Relaxed structures: Sn4S4Te3Se

Sheets with different numbers of (0001) layers were taken from layered Sn4S4Te3Se, stacked as in the bulk. Each sheet stands free in vacuum, and its atoms and in-plane lattice relaxed.

A sheet of Sn4S4Te3Se (P3m1), 1 layer, relaxed in PBE+D3(BJ) (Quantum ESPRESSO):
12
Lattice="7.6469 0 0 -3.8234 6.6224 0 0 0 16.3354" pbc="T T F"
S 0 0 6.547
S -1.905 3.315 6.51
S 1.905 3.315 6.51
S 0 6.614 6.51
Sn 3.823 2.207 7.893
Sn 0 2.224 7.976
Sn -1.898 5.511 7.976
Sn 1.898 5.511 7.976
Se 0 4.415 9.577
Te 1.945 1.123 9.845
Te 5.702 1.123 9.845
Te 3.823 4.377 9.845

A sheet of Sn4S4Te3Se (P3m1), 2 layers, relaxed in PBE+D3(BJ) (Quantum ESPRESSO):
24
Lattice="7.6478 0 0 -3.8239 6.6232 0 0 0 22.466" pbc="T T F"
S 0 0 6.54
S -1.884 3.328 6.48
S 1.884 3.328 6.48
S 0 6.591 6.48
Sn 3.824 2.208 7.84
Sn 0 2.23 7.966
Sn -1.893 5.508 7.966
Sn 1.893 5.508 7.966
Se 0 4.415 9.577
Te 1.949 1.125 9.838
Te 5.699 1.125 9.838
Te 3.824 4.373 9.838
S -1.88 3.33 12.647
S 1.88 3.33 12.647
S 0 6.587 12.647
S 0 0 12.691
Sn 3.824 2.208 14.028
Sn 0 2.228 14.137
Sn -1.894 5.509 14.137
Sn 1.894 5.509 14.137
Se 0 4.415 15.742
Te 1.946 1.123 15.99
Te 5.702 1.123 15.99
Te 3.824 4.376 15.99
